Relaxed structures from a DFT study of interstitial Pt in ZrO2 (Pca21)

They can include metastable forms and reference structures, such as a clean host or a free molecule. Learned potentials proposed many of the starting structures, and made any amorphous part.

A periodic cell (O64PtZr32, charge +3, atomic moments summing to 0.9 μB), relaxed in r2SCAN:
97
Lattice="10.5722 0 0 5.2861 -10.1442 0 5.2861 0 -10.1948" pbc="T T T"
Zr 10.648 -8.959 -10.165
Zr 13.424 -1.245 -10.189
Zr 16.409 -8.949 -10.134
Zr 8.035 -1.372 -10.137
Pt 13.816 -8.725 -9.96
O 14.902 -10.065 -9.006
O 20.016 -9.999 -8.872
O 17.282 -5.256 -8.923
O 11.979 -5.218 -8.911
O 9.356 -4.879 -8.922
O 14.629 -4.902 -8.922
O 6.821 -0.169 -8.852
O 12.195 -0.141 -8.877
O 13.813 -7.338 -8.473
O 8.651 -7.273 -8.413
O 6.06 -2.848 -8.447
O 11.316 -2.847 -8.412
O 8.677 -2.24 -8.375
O 13.967 -2.233 -8.367
O 11.245 -7.956 -8.347
O 16.639 -7.937 -8.332
Zr 15.719 -6.253 -7.663
Zr 18.43 -8.935 -7.55
Zr 10.387 -6.258 -7.642
Zr 7.768 -3.917 -7.641
Zr 13.043 -3.871 -7.619
Zr 5.131 -1.239 -7.615
Zr 10.452 -1.232 -7.594
Zr 12.899 -8.938 -7.383
O 14.377 -10.014 -6.387
O 6.482 -5.296 -6.382
O 11.781 -5.278 -6.367
O 9.127 -4.911 -6.366
O 14.438 -4.913 -6.392
O 11.764 -0.188 -6.363
O 9.122 -10.008 -6.304
O 6.423 -0.179 -6.296
O 15.035 -7.34 -5.961
O 9.792 -7.312 -5.861
O 7.18 -7.978 -5.76
O 7.181 -2.897 -5.849
O 12.462 -2.9 -5.837
O 4.535 -2.242 -5.84
O 9.834 -2.221 -5.829
O 12.391 -7.934 -5.698
Zr 15.959 -8.978 -5.139
Zr 8.07 -6.268 -5.088
Zr 13.372 -6.23 -5.097
Zr 5.426 -3.916 -5.117
Zr 10.696 -3.916 -5.098
Zr 8.057 -1.228 -5.077
Zr 13.348 -1.239 -5.086
Zr 10.63 -8.967 -5.004
O 9.293 -9.998 -3.761
O 14.614 -9.971 -3.832
O 6.677 -5.266 -3.83
O 11.951 -5.299 -3.829
O 9.319 -4.908 -3.831
O 14.606 -4.898 -3.846
O 6.676 -0.211 -3.805
O 11.934 -0.236 -3.848
O 5.955 -7.957 -3.324
O 8.654 -7.3 -3.288
O 13.931 -7.275 -3.32
O 5.986 -2.874 -3.303
O 11.264 -2.903 -3.285
O 3.348 -2.227 -3.282
O 8.63 -2.19 -3.275
O 11.25 -7.999 -3.192
Zr 7.664 -8.988 -2.69
Zr 13.08 -8.992 -2.604
Zr 5.102 -6.257 -2.569
Zr 10.408 -6.264 -2.584
Zr 7.747 -3.876 -2.596
Zr 13.025 -3.923 -2.598
Zr 5.123 -1.229 -2.543
Zr 10.407 -1.188 -2.544
O 8.956 -9.979 -1.265
O 14.407 -9.963 -1.255
O 11.78 -5.307 -1.274
O 6.489 -5.215 -1.296
O 3.862 -4.869 -1.295
O 9.173 -4.842 -1.312
O 6.537 -0.238 -1.261
O 1.147 -0.105 -1.262
O 12.631 -7.92 -0.782
O 7.186 -7.755 -0.845
O 12.483 -2.94 -0.785
O 4.615 -7.244 -0.742
O 7.231 -2.913 -0.731
O 4.552 -2.188 -0.747
O 9.895 -2.196 -0.723
O 9.912 -7.232 -0.615
Zr 13.414 -6.199 -0.009
Zr 8.038 -5.989 -0.037
Zr 5.428 -3.861 -0.012
Zr 10.739 -3.911 -0.02

A periodic cell (O64PtZr32, charge +5, atomic moments summing to 0.9 μB), relaxed in r2SCAN:
97
Lattice="10.5722 0 0 5.2861 -10.1442 0 5.2861 0 -10.1948" pbc="T T T"
Zr 8.012 -1.446 -10.132
Zr 13.493 -1.26 -10.139
Zr 16.596 -8.917 -10.047
Pt 13.911 -8.768 -9.946
O 15.142 -9.991 -8.951
O 12.553 -9.913 -9.02
O 17.789 -10.107 -8.85
O 11.993 -5.191 -8.875
O 17.325 -5.146 -8.887
O 14.67 -4.937 -8.911
O 9.374 -4.828 -8.898
O 20.373 -10.13 -8.838
O 6.26 -2.589 -8.687
O 8.834 -7.354 -8.549
O 13.744 -7.345 -8.547
O 11.43 -2.744 -8.513
O 11.321 -7.848 -8.355
O 14.092 -2.33 -8.418
O 8.773 -2.217 -8.405
O 16.794 -7.778 -8.333
Zr 15.75 -6.202 -7.623
Zr 10.359 -6.144 -7.616
Zr 13.057 -3.857 -7.597
Zr 7.791 -3.839 -7.637
Zr 5.175 -1.359 -7.469
Zr 10.496 -1.267 -7.533
Zr 18.531 -8.792 -7.376
Zr 13.098 -8.797 -7.179
O 14.421 -4.942 -6.357
O 6.454 -0.071 -6.392
O 9.11 -10.087 -6.264
O 14.393 -10.084 -6.326
O 6.464 -5.242 -6.341
O 11.747 -5.243 -6.326
O 9.087 -4.924 -6.338
O 11.748 -0.103 -6.35
O 14.833 -7.499 -6.147
O 9.617 -7.454 -6.04
O 6.984 -2.737 -6.033
O 12.348 -2.808 -5.944
O 9.727 -2.313 -5.899
O 4.408 -2.338 -5.834
O 17.624 -7.877 -5.735
O 12.27 -7.844 -5.65
Zr 15.93 -8.973 -5.09
Zr 13.354 -6.21 -5.05
Zr 10.678 -3.9 -5.052
Zr 8.027 -1.253 -5.067
Zr 10.597 -8.982 -5.014
Zr 8.061 -6.249 -5.024
Zr 5.41 -3.916 -5.046
Zr 13.298 -1.256 -5.042
O 14.592 -9.997 -3.802
O 11.957 -5.303 -3.787
O 6.696 -5.246 -3.794
O 9.351 -4.954 -3.798
O 14.612 -4.92 -3.82
O 6.651 -0.216 -3.834
O 11.917 -0.21 -3.836
O 9.283 -10.003 -3.736
O 13.989 -7.328 -3.394
O 11.318 -2.853 -3.367
O 8.669 -2.262 -3.376
O 5.98 -7.958 -3.288
O 8.682 -7.339 -3.309
O 6.03 -2.844 -3.323
O 3.382 -2.251 -3.305
O 11.247 -8.009 -3.221
Zr 7.686 -9.015 -2.667
Zr 13.07 -9 -2.609
Zr 7.775 -3.869 -2.553
Zr 13.041 -3.918 -2.594
Zr 5.112 -6.271 -2.539
Zr 10.437 -6.304 -2.541
Zr 5.13 -1.208 -2.515
Zr 10.405 -1.195 -2.544
O 6.504 -5.222 -1.266
O 3.866 -4.865 -1.282
O 9.182 -4.902 -1.29
O 1.134 -0.145 -1.254
O 8.938 -10.042 -1.241
O 14.411 -9.951 -1.218
O 11.767 -5.301 -1.24
O 6.552 -0.22 -1.235
O 12.646 -7.826 -0.89
O 12.441 -2.923 -0.886
O 7.238 -7.818 -0.787
O 4.634 -7.23 -0.769
O 7.229 -2.878 -0.769
O 9.844 -2.263 -0.836
O 4.516 -2.215 -0.768
O 9.869 -7.401 -0.587
Zr 5.379 -8.964 -0.01
Zr 13.438 -6.174 -0.009
Zr 8.027 -5.99 -0.022
Zr 10.75 -3.893 -0.027
Zr 5.462 -3.829 -0.017

A periodic cell (O64PtZr32, charge +5, atomic moments summing to 0.9 μB), relaxed in r2SCAN:
97
Lattice="10.5722 0 0 5.2861 -10.1442 0 5.2861 0 -10.1948" pbc="T T T"
Zr 13.328 -6.183 -10.177
Zr 18.719 -6.116 -10.163
Zr 10.705 -3.808 -10.18
Zr 16.014 -3.826 -10.149
Zr 8.011 -1.237 -10.094
Zr 13.328 -1.334 -10.019
Zr 10.549 -8.785 -9.93
Zr 15.981 -8.772 -9.73
O 14.687 -10.062 -8.878
O 12.04 -5.213 -8.895
O 17.329 -5.218 -8.884
O 9.42 -4.897 -8.884
O 14.653 -4.92 -8.909
O 6.755 -0.082 -8.901
O 12.053 -0.04 -8.94
O 19.97 -10.066 -8.802
O 14.246 -7.474 -8.691
O 8.887 -7.433 -8.601
O 11.529 -2.704 -8.592
O 6.161 -2.783 -8.5
O 8.785 -2.294 -8.466
O 14.101 -2.317 -8.39
O 11.461 -7.846 -8.306
O 16.813 -7.814 -8.212
Zr 18.48 -8.958 -7.555
Zr 13.141 -8.947 -7.647
Zr 10.448 -6.227 -7.583
Zr 15.717 -6.183 -7.601
Zr 7.828 -3.877 -7.609
Zr 13.096 -3.892 -7.601
Zr 5.208 -1.237 -7.589
Zr 10.479 -1.225 -7.624
O 14.482 -9.972 -6.357
O 9.155 -4.926 -6.35
O 14.468 -4.893 -6.37
O 6.582 -0.182 -6.382
O 11.85 -0.193 -6.386
O 9.218 -9.982 -6.278
O 6.554 -5.283 -6.345
O 11.812 -5.221 -6.349
O 15.083 -7.305 -5.951
O 9.82 -7.316 -5.878
O 7.186 -2.829 -5.927
O 12.478 -2.822 -5.88
O 4.554 -2.226 -5.854
O 9.839 -2.23 -5.929
O 7.248 -7.987 -5.767
O 12.515 -7.927 -5.846
Zr 10.816 -8.987 -5.212
Zr 15.998 -8.976 -5.161
Zr 5.468 -3.898 -5.151
Zr 8.071 -6.287 -5.092
Zr 13.39 -6.247 -5.089
Zr 10.729 -3.843 -5.113
Zr 8.1 -1.172 -5.098
Zr 13.376 -1.188 -5.059
O 9.57 -10.021 -3.781
O 14.669 -9.935 -3.768
O 6.734 -5.281 -3.79
O 11.996 -5.195 -3.819
O 9.325 -4.88 -3.838
O 14.639 -4.84 -3.83
O 11.956 -0.193 -3.783
O 6.801 -0.126 -3.799
O 6.066 -2.901 -3.451
O 16.415 -7.802 -3.44
O 8.665 -2.244 -3.395
O 11.265 -7.791 -3.339
O 13.856 -7.199 -3.307
O 11.277 -2.851 -3.331
O 3.419 -2.193 -3.319
O 8.631 -7.384 -3.15
Zr 13.115 -8.94 -2.564
Zr 5.068 -6.14 -2.561
Zr 10.476 -5.962 -2.577
Zr 7.752 -3.869 -2.581
Zr 13.041 -3.802 -2.569
Zr 5.212 -1.421 -2.493
Zr 10.298 -1.242 -2.502
Zr 7.185 -8.891 -2.409
Pt 9.868 -8.739 -2.301
O 11.238 -9.884 -1.372
O 8.637 -9.943 -1.292
O 9.114 -4.909 -1.267
O 3.835 -4.805 -1.25
O 5.999 -10.087 -1.208
O 13.993 -10.079 -1.174
O 11.789 -5.161 -1.233
O 6.454 -5.11 -1.241
O 6.955 -2.545 -1.063
O 4.392 -7.329 -0.908
O 10.017 -7.323 -0.901
O 12.354 -2.716 -0.874
O 9.693 -2.297 -0.779
O 4.443 -2.191 -0.771
O 12.457 -7.811 -0.714
O 6.986 -7.744 -0.7

A periodic cell (O64PtZr32, charge +3, atomic moments summing to 0.9 μB), relaxed in r2SCAN:
97
Lattice="10.5722 0 0 5.2861 -10.1442 0 5.2861 0 -10.1948" pbc="T T T"
Zr 10.686 -8.941 -10.171
Zr 13.346 -6.014 -10.185
Zr 13.481 -1.235 -10.17
Zr 16.488 -8.939 -10.101
Pt 13.827 -8.771 -9.931
O 15.053 -10.11 -9.076
O 12.473 -9.993 -9.024
O 20.236 -10.104 -8.88
O 11.985 -5.203 -8.897
O 17.295 -5.212 -8.907
O 9.366 -4.857 -8.916
O 14.658 -4.835 -8.924
O 12.359 -0.044 -8.872
O 6.139 -2.724 -8.557
O 8.688 -7.287 -8.469
O 11.355 -2.815 -8.44
O 8.709 -2.221 -8.397
O 11.291 -7.903 -8.324
O 16.662 -7.894 -8.312
O 13.868 -7.139 -8.32
O 13.987 -2.246 -8.348
Zr 10.388 -6.235 -7.647
Zr 15.721 -6.214 -7.647
Zr 7.785 -3.882 -7.649
Zr 13.048 -3.874 -7.611
Zr 10.473 -1.238 -7.585
Zr 18.466 -8.859 -7.48
Zr 5.128 -1.32 -7.51
Zr 12.983 -8.746 -7.311
O 14.394 -9.991 -6.422
O 6.503 -5.263 -6.351
O 11.779 -5.274 -6.353
O 9.127 -4.893 -6.352
O 14.458 -4.877 -6.365
O 11.762 -0.163 -6.358
O 6.452 -0.109 -6.397
O 9.114 -10.038 -6.315
O 9.73 -7.361 -5.931
O 15.011 -7.346 -5.939
O 12.435 -2.882 -5.857
O 7.109 -2.81 -5.936
O 9.808 -2.228 -5.853
O 4.507 -2.256 -5.788
O 7.156 -7.944 -5.743
O 12.372 -7.89 -5.614
Zr 15.963 -8.966 -5.126
Zr 8.078 -6.246 -5.063
Zr 13.393 -6.192 -5.065
Zr 5.449 -3.917 -5.064
Zr 10.7 -3.907 -5.085
Zr 8.061 -1.198 -5.12
Zr 13.322 -1.236 -5.075
Zr 10.626 -8.976 -5.04
O 9.288 -9.99 -3.819
O 14.601 -9.965 -3.848
O 6.703 -5.258 -3.804
O 11.952 -5.298 -3.809
O 9.345 -4.927 -3.813
O 14.624 -4.903 -3.824
O 6.664 -0.219 -3.846
O 11.932 -0.226 -3.84
O 5.966 -7.967 -3.294
O 8.657 -7.308 -3.286
O 13.943 -7.271 -3.305
O 6.01 -2.889 -3.283
O 11.279 -2.884 -3.308
O 3.356 -2.232 -3.297
O 8.637 -2.205 -3.338
O 11.227 -8.025 -3.189
Zr 7.698 -9.016 -2.67
Zr 13.075 -8.989 -2.616
Zr 10.417 -6.291 -2.564
Zr 7.775 -3.861 -2.558
Zr 13.042 -3.914 -2.6
Zr 5.129 -1.198 -2.558
Zr 10.401 -1.178 -2.556
Zr 5.123 -6.27 -2.543
O 9.006 -10.12 -1.39
O 14.423 -9.94 -1.252
O 11.778 -5.315 -1.262
O 6.518 -5.23 -1.271
O 3.873 -4.869 -1.291
O 9.19 -4.905 -1.292
O 6.564 -0.237 -1.259
O 1.152 -0.131 -1.262
O 12.632 -7.876 -0.832
O 7.196 -7.785 -0.801
O 12.497 -2.945 -0.821
O 4.586 -2.234 -0.776
O 9.878 -2.23 -0.797
O 4.629 -7.224 -0.726
O 7.27 -2.91 -0.718
O 9.827 -7.384 -0.57
Zr 13.425 -6.183 -0.017
Zr 5.464 -3.869 -0.018
Zr 10.756 -3.897 -0.042
Zr 2.828 -1.4 -0.006

A periodic cell (O64PtZr32), relaxed in r2SCAN:
97
Lattice="10.5722 0 0 5.2861 -10.1442 0 5.2861 0 -10.1948" pbc="T T T"
Zr 18.671 -6.287 -10.187
Zr 16.026 -3.922 -10.172
Zr 8.077 -1.22 -10.166
Zr 13.4 -6.276 -10.146
Zr 10.726 -3.893 -10.149
O 11.968 -0.208 -9.036
O 14.627 -9.963 -8.885
O 19.946 -10.025 -8.939
O 11.999 -5.283 -8.888
O 17.323 -5.286 -8.889
O 9.348 -4.91 -8.894
O 14.68 -4.923 -8.898
O 6.706 -0.197 -8.915
O 8.787 -7.391 -8.567
O 16.57 -7.994 -8.499
O 6.018 -2.887 -8.386
O 13.948 -2.223 -8.378
O 11.318 -7.987 -8.305
O 13.961 -7.265 -8.314
O 11.272 -2.897 -8.338
O 8.629 -2.197 -8.336
Zr 18.372 -9.039 -7.818
Zr 15.798 -6.294 -7.654
Zr 5.168 -1.185 -7.661
Zr 13.079 -8.976 -7.65
Zr 10.385 -6.301 -7.638
Zr 7.766 -3.898 -7.618
Zr 13.055 -3.893 -7.65
Zr 10.427 -1.175 -7.613
O 12.072 -0.557 -6.598
O 7.377 -7.421 -6.507
O 9.256 -9.911 -6.406
O 11.773 -5.293 -6.372
O 6.447 -5.127 -6.36
O 9.158 -4.888 -6.357
O 14.415 -4.812 -6.374
O 6.571 -0.219 -6.376
O 14.488 -9.925 -6.277
O 12.608 -8.001 -5.757
O 15.145 -7.064 -5.842
O 7.214 -2.902 -5.777
O 4.613 -2.178 -5.827
O 9.865 -2.196 -5.797
O 9.929 -7.241 -5.727
O 12.541 -3.018 -5.723
Pt 17.689 -8.815 -5.175
Zr 13.308 -6.146 -5.159
Zr 10.761 -8.996 -5.106
Zr 5.404 -3.904 -5.08
Zr 10.726 -3.892 -5.095
Zr 13.434 -1.254 -5.138
Zr 8.07 -1.243 -5.091
Zr 8.121 -6.218 -5.026
Zr 15.306 -8.634 -4.69
O 9.356 -9.987 -3.813
O 6.665 -5.318 -3.792
O 11.97 -5.301 -3.79
O 9.351 -4.884 -3.794
O 14.575 -4.934 -3.807
O 6.64 -0.259 -3.83
O 11.995 -0.211 -3.824
O 14.439 -10.114 -3.666
O 14.003 -7.441 -3.453
O 3.352 -2.243 -3.268
O 11.264 -7.99 -3.24
O 5.969 -2.949 -3.228
O 11.268 -2.906 -3.246
O 8.621 -2.279 -3.247
O 8.606 -7.197 -3.123
O 5.83 -8.051 -2.912
Zr 5.088 -1.234 -2.559
Zr 7.751 -8.958 -2.489
Zr 12.933 -9.045 -2.491
Zr 10.397 -6.276 -2.515
Zr 5.116 -6.208 -2.47
Zr 7.754 -3.933 -2.519
Zr 13.027 -3.906 -2.539
Zr 10.395 -1.25 -2.492
O 9.124 -10.001 -1.258
O 3.847 -4.893 -1.26
O 1.2 -0.219 -1.251
O 6.479 -0.238 -1.305
O 14.412 -9.972 -1.218
O 6.499 -5.286 -1.223
O 11.782 -5.278 -1.246
O 9.147 -4.896 -1.238
O 12.483 -7.967 -0.764
O 9.858 -7.275 -0.7
O 4.564 -7.237 -0.726
O 1.932 -2.902 -0.721
O 7.217 -2.927 -0.693
O 4.573 -2.212 -0.69
O 9.867 -2.231 -0.722
O 7.243 -8 -0.602
Zr 10.695 -9.001 -0.031
Zr 5.432 -8.945 -0.006
Zr 8.094 -1.239 -0.003

A periodic cell (O64PtZr32), relaxed in r2SCAN:
97
Lattice="10.5722 0 0 5.2861 -10.1442 0 5.2861 0 -10.1948" pbc="T T T"
Zr 18.626 -6.299 -10.173
O 9.704 -2.364 -10.183
Zr 8.037 -1.182 -10.177
Zr 10.89 -4.012 -9.922
O 19.896 -9.964 -8.966
O 14.601 -9.934 -8.957
O 6.674 -0.198 -8.952
O 11.956 -0.228 -8.966
O 17.281 -5.266 -8.921
O 9.36 -4.943 -8.864
O 14.656 -4.909 -8.922
O 12.079 -5.341 -8.809
O 16.574 -7.969 -8.42
O 13.95 -7.288 -8.37
O 5.967 -2.907 -8.373
O 13.909 -2.174 -8.373
O 11.252 -7.993 -8.334
O 8.639 -7.291 -8.346
O 11.298 -2.965 -8.144
O 8.488 -2.059 -8.096
Zr 13.058 -8.977 -7.689
Zr 18.318 -8.983 -7.68
Zr 15.706 -6.282 -7.67
Zr 5.115 -1.181 -7.689
Zr 10.362 -1.195 -7.683
Zr 10.407 -6.294 -7.591
Zr 7.757 -3.888 -7.64
Zr 13.114 -3.869 -7.584
O 9.173 -9.927 -6.441
O 14.449 -9.931 -6.393
O 6.506 -5.274 -6.373
O 14.458 -4.899 -6.382
O 6.518 -0.198 -6.42
O 11.773 -0.187 -6.418
O 11.797 -5.268 -6.335
O 9.133 -4.869 -6.345
O 12.503 -7.923 -5.87
O 4.551 -2.18 -5.89
O 7.22 -7.949 -5.833
O 9.84 -7.197 -5.769
O 15.148 -7.249 -5.834
O 7.215 -2.918 -5.819
O 12.538 -2.919 -5.753
O 9.894 -2.148 -5.761
Zr 10.762 -8.892 -5.226
Zr 5.431 -3.881 -5.17
Zr 8.105 -1.208 -5.165
Zr 13.342 -1.152 -5.16
Zr 16.009 -8.951 -5.124
Zr 8.043 -6.227 -5.067
Zr 13.379 -6.229 -5.109
Zr 10.72 -3.897 -5.111
O 9.256 -9.751 -3.963
O 6.765 -0.066 -3.95
O 14.604 -4.869 -3.863
O 11.948 -0.153 -3.861
O 14.632 -9.949 -3.85
O 11.957 -5.287 -3.82
O 6.657 -5.182 -3.784
O 9.314 -4.851 -3.813
O 6.02 -2.7 -3.517
O 3.253 -2.026 -3.375
O 11.238 -7.992 -3.262
O 5.974 -7.922 -3.269
O 13.922 -7.244 -3.303
O 11.23 -2.893 -3.274
O 8.57 -7.191 -3.217
O 8.582 -2.16 -3.239
Zr 5.181 -0.784 -2.81
Zr 7.71 -8.934 -2.572
Zr 13.103 -8.913 -2.587
Zr 10.39 -6.249 -2.574
Zr 12.977 -3.857 -2.567
Zr 10.396 -1.171 -2.586
Zr 5.102 -6.208 -2.52
Zr 7.746 -3.868 -2.501
Pt 4.812 -2.995 -1.872
O 9.181 -10.028 -1.336
O 14.441 -9.946 -1.311
O 11.74 -5.257 -1.277
O 3.748 -5.041 -1.286
O 9.148 -4.878 -1.28
O 1.209 -0.189 -1.313
O 6.518 -0.196 -1.344
O 6.562 -5.385 -1.195
O 7.255 -8.031 -0.673
O 12.508 -7.984 -0.74
O 4.576 -7.296 -0.719
O 9.871 -7.285 -0.738
O 1.895 -2.873 -0.74
O 9.877 -2.166 -0.732
O 7.314 -2.944 -0.589
Zr 5.436 -8.97 -0.026
Zr 10.729 -8.989 -0.034
Zr 8.129 -6.295 -0.015
Zr 10.71 -3.892 -0.014
Zr 8.109 -1.178 -0.033

A periodic cell (O64PtZr32, charge -2), relaxed in r2SCAN:
97
Lattice="10.5722 0 0 5.2861 -10.1442 0 5.2861 0 -10.1948" pbc="T T T"
Zr 16.017 -8.998 -10.175
Zr 8.093 -1.201 -10.176
Zr 13.358 -1.235 -10.18
Zr 18.868 -6.369 -10.069
O 10.271 -6.865 -9.596
O 19.839 -9.961 -8.963
O 17.285 -5.304 -8.958
O 14.656 -9.997 -8.905
O 12.061 -5.165 -8.915
O 14.658 -4.911 -8.931
O 9.251 -4.653 -8.914
O 6.718 -0.248 -8.928
O 11.974 -0.246 -8.888
O 13.864 -7.276 -8.36
O 16.497 -8.05 -8.29
O 5.987 -2.907 -8.342
O 11.295 -2.901 -8.348
O 13.956 -2.18 -8.349
O 8.615 -2.133 -8.273
O 8.413 -7.086 -7.99
Pt 10.761 -8.32 -7.808
Zr 15.74 -6.267 -7.683
Zr 7.718 -3.867 -7.653
Zr 13.17 -9.03 -7.574
Zr 18.299 -8.986 -7.599
Zr 10.372 -5.943 -7.629
Zr 13.124 -3.86 -7.645
Zr 10.434 -1.22 -7.626
Zr 5.159 -1.141 -7.637
O 6.535 -5.289 -6.394
O 11.848 -5.215 -6.367
O 14.499 -4.885 -6.405
O 9.137 -10.035 -6.339
O 14.504 -10.007 -6.302
O 9.174 -4.795 -6.33
O 6.627 -0.409 -6.276
O 11.813 -0.208 -6.35
O 15.222 -7.271 -5.878
O 12.551 -2.892 -5.8
O 4.614 -2.222 -5.813
O 9.935 -2.193 -5.75
O 12.677 -8.069 -5.678
O 7.28 -8.045 -5.717
O 7.281 -2.958 -5.737
O 9.979 -7.151 -5.568
Zr 13.407 -6.258 -5.179
Zr 10.863 -8.994 -5.109
Zr 16.037 -8.979 -5.081
Zr 8.147 -6.307 -5.121
Zr 5.498 -3.899 -5.116
Zr 13.416 -1.218 -5.06
Zr 10.774 -3.89 -5.043
Zr 8.13 -1.218 -5.026
O 6.738 -5.295 -3.854
O 9.413 -9.965 -3.807
O 14.707 -9.978 -3.757
O 12.039 -5.284 -3.835
O 9.375 -4.896 -3.797
O 14.656 -4.874 -3.848
O 6.784 -0.191 -3.751
O 12.033 -0.228 -3.811
O 13.95 -7.261 -3.507
O 6.06 -7.972 -3.319
O 6.02 -2.909 -3.25
O 8.639 -7.261 -3.204
O 11.336 -2.927 -3.233
O 8.682 -2.254 -3.232
O 3.387 -2.211 -3.227
O 11.361 -7.983 -3.138
Zr 5.111 -6.289 -2.658
Zr 7.799 -8.994 -2.57
Zr 10.435 -6.29 -2.553
Zr 7.784 -3.951 -2.563
Zr 13.092 -3.945 -2.526
Zr 5.182 -1.179 -2.54
Zr 10.434 -1.237 -2.517
Zr 13.193 -8.843 -2.441
O 14.792 -7.706 -1.387
O 14.415 -10.141 -1.263
O 9.156 -9.98 -1.256
O 6.511 -5.329 -1.309
O 11.804 -5.278 -1.312
O 3.928 -4.996 -1.275
O 9.147 -4.926 -1.263
O 1.241 -0.222 -1.292
O 6.513 -0.202 -1.226
O 7.18 -7.977 -0.741
O 9.859 -7.284 -0.679
O 1.985 -2.928 -0.692
O 7.233 -2.942 -0.727
O 9.893 -2.263 -0.692
O 4.609 -2.218 -0.696
O 12.514 -8.004 -0.509
Zr 5.375 -8.909 -0.145
Zr 8.071 -6.283 -0.002
Zr 10.766 -3.963 -0.019
Zr 5.475 -3.929 -0.041
